Relaxed structures: InGa5P2As4

In InGa5P2As4, one Ga atom in 15 (site 5 of 5) was replaced by Zn or Ge. All runs used one cell of 36 atoms, in which the atoms and the lattice relaxed.

Zn substituting for Ga (site 5 of 5) in InGa5P2As4 (P3m1), 1 in 15, relaxed in PBEsol (Quantum ESPRESSO):
{"group": "P31m", "cell": {"a": 6.863, "c": 19.869}, "sites": [["As", "1a", 0, 0, 0.2193], ["As", "1a", 0, 0, 0.8675], ["As", "2b", "1/3", "2/3", 0.2211], ["As", "2b", "1/3", "2/3", 0.8671], ["As", "3c", 0, 0.6676, 0.3858], ["As", "3c", 0, 0.6695, 0.0314], ["Ga", "1a", 0, 0, 0.3422], ["Ga", "1a", 0, 0, 0.6674], ["Ga", "2b", "1/3", "2/3", 0.3438], ["Ga", "2b", "1/3", "2/3", 0.6667], ["Ga", "2b", "1/3", "2/3", 0.9912], ["Ga", "3c", 0, 0.6672, 0.51], ["Ga", "3c", 0, 0.6692, 0.8236], ["In", "3c", 0, 0.6641, 0.1615], ["P", "1a", 0, 0, 0.5475], ["P", "2b", "1/3", "2/3", 0.5469], ["P", "3c", 0, 0.6658, 0.7043], ["Zn", "1a", 0, 0, 0.989]]}

Ge substituting for Ga (site 5 of 5) in InGa5P2As4 (P3m1), 1 in 15, spin-polarized, relaxed in PBEsol (Quantum ESPRESSO):
{"group": "P31m", "cell": {"a": 6.917, "c": 19.82}, "sites": [["As", "1a", 0, 0, 0.2204], ["As", "1a", 0, 0, 0.864], ["As", "2b", "1/3", "2/3", 0.2207], ["As", "2b", "1/3", "2/3", 0.8647], ["As", "3c", 0, 0.6609, 0.0333], ["As", "3c", 0, 0.6666, 0.3855], ["Ga", "1a", 0, 0, 0.3442], ["Ga", "1a", 0, 0, 0.6663], ["Ga", "2b", "1/3", "2/3", 0.3442], ["Ga", "2b", "1/3", "2/3", 0.6662], ["Ga", "2b", "1/3", "2/3", 0.9882], ["Ga", "3c", 0, 0.6649, 0.8222], ["Ga", "3c", 0, 0.6667, 0.5103], ["Ge", "1a", 0, 0, 0.9906], ["In", "3c", 0, 0.6663, 0.1664], ["P", "1a", 0, 0, 0.5466], ["P", "2b", "1/3", "2/3", 0.5466], ["P", "3c", 0, 0.6667, 0.7032]]}
